Relaxed structures: ZrIn2Ga

In ZrIn2Ga, one Zr atom in 8 was replaced by Nb or Ta. All runs used one cell of 32 atoms, in which the atoms and the lattice relaxed.

ZrIn2Ga (P4/mmm), relaxed in r2SCAN+D3(BJ)-ATM (our DFT code):
{"group": "P4/mmm", "cell": {"a": 4.17, "c": 4.699}, "sites": [["Ga", "1c", 0.5, 0.5, 0], ["In", "2e", 0, 0.5, 0.5], ["Zr", "1a", 0, 0, 0]]}

ZrIn2Ga (P4/mmm), relaxed in OFR2 (VASP):
{"group": "P4/mmm", "cell": {"a": 4.151, "c": 4.701}, "sites": [["Ga", "1c", 0.5, 0.5, 0], ["In", "2e", 0, 0.5, 0.5], ["Zr", "1a", 0, 0, 0]]}

ZrIn2Ga (P4/mmm), relaxed in HSE06 (our DFT code):
{"group": "P4/mmm", "cell": {"a": 4.192, "c": 4.709}, "sites": [["Ga", "1c", 0.5, 0.5, 0], ["In", "2e", 0, 0.5, 0.5], ["Zr", "1a", 0, 0, 0]]}

Nb substituting for Zr in ZrIn2Ga (P4/mmm), 1 in 8, relaxed in r2SCAN (our DFT code):
{"group": "I4/mmm", "cell": {"a": 11.774, "c": 9.479}, "sites": [["Ga", "8i", 0, 0.2467, 0], ["Ga", "8j", 0, 0.2497, 0.5], ["In", "16k", 0.1255, 0.3745, 0.25], ["In", "16m", 0.1238, 0.1238, 0.2474], ["Nb", "2a", 0, 0, 0], ["Zr", "2b", 0, 0, 0.5], ["Zr", "4c", 0, 0.5, 0], ["Zr", "8h", 0.2495, 0.2495, 0.5]]}

Nb substituting for Zr in ZrIn2Ga (P4/mmm), 1 in 8, relaxed in PBEsol (our DFT code):
{"group": "I4/mmm", "cell": {"a": 11.679, "c": 9.393}, "sites": [["Ga", "8i", 0, 0.247, 0], ["Ga", "8j", 0, 0.2497, 0.5], ["In", "16k", 0.1254, 0.3746, 0.25], ["In", "16m", 0.1239, 0.1239, 0.2476], ["Nb", "2a", 0, 0, 0], ["Zr", "2b", 0, 0, 0.5], ["Zr", "4c", 0, 0.5, 0], ["Zr", "8h", 0.2495, 0.2495, 0.5]]}

Nb substituting for Zr in ZrIn2Ga (P4/mmm), 1 in 8, relaxed in r2SCAN+D3(BJ)-ATM (our DFT code):
{"group": "I4/mmm", "cell": {"a": 11.727, "c": 9.434}, "sites": [["Ga", "8i", 0, 0.2468, 0], ["Ga", "8j", 0, 0.2497, 0.5], ["In", "16k", 0.1255, 0.3745, 0.25], ["In", "16m", 0.1238, 0.1238, 0.2474], ["Nb", "2a", 0, 0, 0], ["Zr", "2b", 0, 0, 0.5], ["Zr", "4c", 0, 0.5, 0], ["Zr", "8h", 0.2494, 0.2494, 0.5]]}

Nb substituting for Zr in ZrIn2Ga (P4/mmm), 1 in 8, relaxed in OFR2 (VASP):
{"group": "I4/mmm", "cell": {"a": 11.686, "c": 9.419}, "sites": [["Ga", "8i", 0, 0.2466, 0], ["Ga", "8j", 0, 0.2498, 0.5], ["In", "16k", 0.1254, 0.3746, 0.25], ["In", "16m", 0.1238, 0.1238, 0.2476], ["Nb", "2a", 0, 0, 0], ["Zr", "2b", 0, 0, 0.5], ["Zr", "4c", 0, 0.5, 0], ["Zr", "8h", 0.2495, 0.2495, 0.5]]}

Nb substituting for Zr in ZrIn2Ga (P4/mmm), 1 in 8, relaxed in HSE06 (our DFT code):
{"group": "I4/mmm", "cell": {"a": 11.781, "c": 9.465}, "sites": [["Ga", "8i", 0, 0.2467, 0], ["Ga", "8j", 0, 0.2497, 0.5], ["In", "16k", 0.1255, 0.3745, 0.25], ["In", "16m", 0.1238, 0.1238, 0.2475], ["Nb", "2a", 0, 0, 0], ["Zr", "2b", 0, 0, 0.5], ["Zr", "4c", 0, 0.5, 0], ["Zr", "8h", 0.2495, 0.2495, 0.5]]}

Ta substituting for Zr in ZrIn2Ga (P4/mmm), 1 in 8, relaxed in r2SCAN (our DFT code):
{"group": "I4/mmm", "cell": {"a": 11.771, "c": 9.477}, "sites": [["Ga", "8i", 0, 0.2459, 0], ["Ga", "8j", 0, 0.2497, 0.5], ["In", "16k", 0.1256, 0.3744, 0.25], ["In", "16m", 0.1236, 0.1236, 0.2471], ["Ta", "2a", 0, 0, 0], ["Zr", "2b", 0, 0, 0.5], ["Zr", "4c", 0, 0.5, 0], ["Zr", "8h", 0.2492, 0.2492, 0.5]]}

Ta substituting for Zr in ZrIn2Ga (P4/mmm), 1 in 8, relaxed in PBEsol (our DFT code):
{"group": "I4/mmm", "cell": {"a": 11.684, "c": 9.385}, "sites": [["Ga", "8i", 0, 0.2465, 0], ["Ga", "8j", 0, 0.2497, 0.5], ["In", "16k", 0.1255, 0.3745, 0.25], ["In", "16m", 0.1238, 0.1238, 0.2475], ["Ta", "2a", 0, 0, 0], ["Zr", "2b", 0, 0, 0.5], ["Zr", "4c", 0, 0.5, 0], ["Zr", "8h", 0.2493, 0.2493, 0.5]]}

Ta substituting for Zr in ZrIn2Ga (P4/mmm), 1 in 8, relaxed in r2SCAN+D3(BJ)-ATM (our DFT code):
{"group": "I4/mmm", "cell": {"a": 11.724, "c": 9.434}, "sites": [["Ga", "8i", 0, 0.2461, 0], ["Ga", "8j", 0, 0.2496, 0.5], ["In", "16k", 0.1256, 0.3744, 0.25], ["In", "16m", 0.1237, 0.1237, 0.2472], ["Ta", "2a", 0, 0, 0], ["Zr", "2b", 0, 0, 0.5], ["Zr", "4c", 0, 0.5, 0], ["Zr", "8h", 0.2491, 0.2491, 0.5]]}

Ta substituting for Zr in ZrIn2Ga (P4/mmm), 1 in 8, relaxed in OFR2 (VASP):
{"group": "I4/mmm", "cell": {"a": 11.682, "c": 9.414}, "sites": [["Ga", "8i", 0, 0.246, 0], ["Ga", "8j", 0, 0.2497, 0.5], ["In", "16k", 0.1255, 0.3745, 0.25], ["In", "16m", 0.1237, 0.1237, 0.2474], ["Ta", "2a", 0, 0, 0], ["Zr", "2b", 0, 0, 0.5], ["Zr", "4c", 0, 0.5, 0], ["Zr", "8h", 0.2493, 0.2493, 0.5]]}

Ta substituting for Zr in ZrIn2Ga (P4/mmm), 1 in 8, relaxed in HSE06 (our DFT code):
{"group": "I4/mmm", "cell": {"a": 11.781, "c": 9.464}, "sites": [["Ga", "8i", 0, 0.2462, 0], ["Ga", "8j", 0, 0.2496, 0.5], ["In", "16k", 0.1256, 0.3744, 0.25], ["In", "16m", 0.1237, 0.1237, 0.2474], ["Ta", "2a", 0, 0, 0], ["Zr", "2b", 0, 0, 0.5], ["Zr", "4c", 0, 0.5, 0], ["Zr", "8h", 0.2492, 0.2492, 0.5]]}
